Relaxed structures: Mn6IrPt

In Mn6IrPt, every Pt atom was replaced by Ni, Pd or Au. Each began in the structure of Mn6IrPt, and the atoms and the lattice relaxed within its symmetry.

Mn6IrPt (P-6m2), relaxed in PW91 (VASP):
{"group": "P-6m2", "cell": {"a": 5.205, "c": 4.032}, "sites": [["Ir", "1b", 0, 0, 0.5], ["Mn", "3j", 0.3615, 0.1807, 0], ["Mn", "3k", 0.5152, 0.0304, 0.5], ["Pt", "1c", "1/3", "2/3", 0]]}

Mn6IrPt (P-6m2), relaxed in r2SCAN (VASP):
{"group": "P-6m2", "cell": {"a": 5.159, "c": 3.996}, "sites": [["Ir", "1b", 0, 0, 0.5], ["Mn", "3j", 0.3624, 0.1812, 0], ["Mn", "3k", 0.5155, 0.031, 0.5], ["Pt", "1c", "1/3", "2/3", 0]]}

Mn6IrNi (P-6m2), relaxed in PW91 (VASP):
{"group": "P-6m2", "cell": {"a": 5.102, "c": 3.992}, "sites": [["Ir", "1b", 0, 0, 0.5], ["Mn", "3j", 0.3593, 0.1797, 0], ["Mn", "3k", 0.5073, 0.0146, 0.5], ["Ni", "1c", "1/3", "2/3", 0]]}

Mn6IrNi (P-6m2), relaxed in r2SCAN (VASP):
{"group": "P-6m2", "cell": {"a": 5.054, "c": 3.956}, "sites": [["Ir", "1b", 0, 0, 0.5], ["Mn", "3j", 0.3599, 0.18, 0], ["Mn", "3k", 0.5073, 0.0147, 0.5], ["Ni", "1c", "1/3", "2/3", 0]]}

Mn6IrPd (P-6m2), relaxed in PW91 (VASP) (doubtful):
{"group": "P-6m2", "cell": {"a": 5.203, "c": 4.024}, "sites": [["Ir", "1b", 0, 0, 0.5], ["Mn", "3j", 0.3629, 0.1815, 0], ["Mn", "3k", 0.5154, 0.0308, 0.5], ["Pd", "1c", "1/3", "2/3", 0]]}

Mn6IrPd (P-6m2), relaxed in r2SCAN (VASP) (doubtful):
{"group": "P-6m2", "cell": {"a": 5.158, "c": 3.989}, "sites": [["Ir", "1b", 0, 0, 0.5], ["Mn", "3j", 0.3639, 0.1819, 0], ["Mn", "3k", 0.5157, 0.0314, 0.5], ["Pd", "1c", "1/3", "2/3", 0]]}

Mn6IrAu (P-6m2), relaxed in PW91 (VASP):
{"group": "P-6m2", "cell": {"a": 5.242, "c": 4.053}, "sites": [["Au", "1c", "1/3", "2/3", 0], ["Ir", "1b", 0, 0, 0.5], ["Mn", "3j", 0.3635, 0.1817, 0], ["Mn", "3k", 0.5181, 0.0361, 0.5]]}

Mn6IrAu (P-6m2), relaxed in r2SCAN (VASP):
{"group": "P-6m2", "cell": {"a": 5.196, "c": 4.018}, "sites": [["Au", "1c", "1/3", "2/3", 0], ["Ir", "1b", 0, 0, 0.5], ["Mn", "3j", 0.3645, 0.1822, 0], ["Mn", "3k", 0.5183, 0.0366, 0.5]]}

Mn6IrNi (P-6m2), held on the lattice of Mn6IrPt, relaxed in PBE (GPAW):
{"group": "P-6m2", "cell": {"a": 5.203, "c": 4.047}, "sites": [["Ir", "1b", 0, 0, 0.5], ["Mn", "3j", 0.3596, 0.1798, 0], ["Mn", "3k", 0.5081, 0.0163, 0.5], ["Ni", "1c", "1/3", "2/3", 0]]}

Mn6IrNi (P-6m2), held on the lattice of Mn6IrPt, relaxed in PW91 (VASP):
{"group": "P-6m2", "cell": {"a": 5.206, "c": 4.032}, "sites": [["Ir", "1b", 0, 0, 0.5], ["Mn", "3j", 0.3622, 0.1811, 0], ["Mn", "3k", 0.51, 0.0199, 0.5], ["Ni", "1c", "1/3", "2/3", 0]]}

Mn6IrNi (P-6m2), held on the lattice of Mn6IrPt, relaxed in r2SCAN (VASP):
{"group": "P-6m2", "cell": {"a": 5.16, "c": 3.996}, "sites": [["Ir", "1b", 0, 0, 0.5], ["Mn", "3j", 0.3628, 0.1814, 0], ["Mn", "3k", 0.5101, 0.0202, 0.5], ["Ni", "1c", "1/3", "2/3", 0]]}
